Relaxed structures: Si2CO6

In Si2CO6, every Si atom was replaced by Ge or Sn. Each began in the structure of Si2CO6, and the atoms and the lattice relaxed within its symmetry.

Ge2CO6 (C222), held on the lattice of Si2CO6, relaxed in PBE:
{"group": "C222", "cell": {"a": 4.922, "b": 8.172, "c": 5.279}, "sites": [["C", "2b", 0, 0.5, 0], ["Ge", "4k", 0.25, 0.25, 0.3266], ["O", "4h", 0, 0.1569, 0.5], ["O", "8l", 0.1785, 0.4167, 0.147]]}
